Relaxed structures: SiGe5N8

Shear strain was applied to SiGe5N8 between [010] and [001]. The strain is the decrease of the right angle between them, in hundredths of a radian. Indices refer to the conventional cell of the ordered crystal (Pm). On the hexagonal axes of the simpler crystal in which Ge and Si aren't told apart, [001] is of the type <11-20> and [010] is of the type <0001>. Only the atoms relaxed in the strained cells.

SiGe5N8 (Pm), +0.75% shear strain between [010] and [001], relaxed in PBE (GPAW):
14
Lattice="0.0151 4.0214 -6.9938 0.0152 4.0607 6.9937 3.0909 0.0116 0" pbc="T T T"
N 2.338 2.946 -4.723
Ge 0.79 3.817 -4.184
N 0.79 4.03 -2.333
N 2.342 6.649 -2.098
Ge 0.8 5.744 -1.644
Ge 0.775 2.587 -1.156
N 2.321 2.52 -0.109
N 0.801 5.473 0.192
Ge 2.347 5.476 1.201
Si 2.323 2.363 1.648
N 0.78 1.551 2.096
N 2.33 3.986 2.31
Ge 2.331 4.32 4.137
N 0.783 5.193 4.661

SiGe5N8 (Pm), +1.5% shear strain between [010] and [001], relaxed in PBE (GPAW):
14
Lattice="0.0302 4.0214 -6.9938 0.0305 4.0607 6.9937 3.0909 0.0232 0" pbc="T T T"
N 2.357 2.955 -4.723
Ge 0.807 3.82 -4.183
N 0.807 4.033 -2.333
N 2.367 6.658 -2.098
Ge 0.827 5.747 -1.644
Ge 0.776 2.59 -1.156
N 2.323 2.528 -0.109
N 0.829 5.476 0.192
Ge 2.375 5.485 1.201
Si 2.328 2.372 1.648
N 0.786 1.554 2.097
N 2.341 3.995 2.309
Ge 2.343 4.328 4.137
N 0.793 5.196 4.661

SiGe5N8 (Pm), +2.25% shear strain between [010] and [001], relaxed in PBE (GPAW):
14
Lattice="0.0452 4.0214 -6.9938 0.0457 4.0607 6.9937 3.0909 0.0348 0" pbc="T T T"
N 2.376 2.963 -4.722
Ge 0.824 3.823 -4.183
N 0.824 4.035 -2.332
N 2.391 6.665 -2.1
Ge 0.854 5.75 -1.645
Ge 0.778 2.592 -1.156
N 2.325 2.536 -0.108
N 0.858 5.482 0.191
Ge 2.404 5.494 1.201
Si 2.333 2.381 1.648
N 0.793 1.558 2.097
N 2.353 4.004 2.309
Ge 2.356 4.337 4.137
N 0.803 5.198 4.662
